Relaxed structures: Y2InGa3N6

In Y2InGa3N6, every Y atom was replaced by Al, Sc, Sb or Bi. Each began in the structure of Y2InGa3N6, and the atoms and the lattice relaxed within its symmetry.

InBi2Ga3N6 (P31m), held on the lattice of Y2InGa3N6, relaxed in PBEsol (VASP):
{"group": "P31m", "cell": {"a": 5.945, "c": 5.548}, "sites": [["Bi", "2b", "1/3", "2/3", 0.0096], ["Ga", "3c", 0, 0.3304, 0.5056], ["In", "1a", 0, 0, 0.9949], ["N", "1a", 0, 0, 0.6116], ["N", "2b", "1/3", "2/3", 0.5557], ["N", "3c", 0, 0.3124, 0.1654]]}
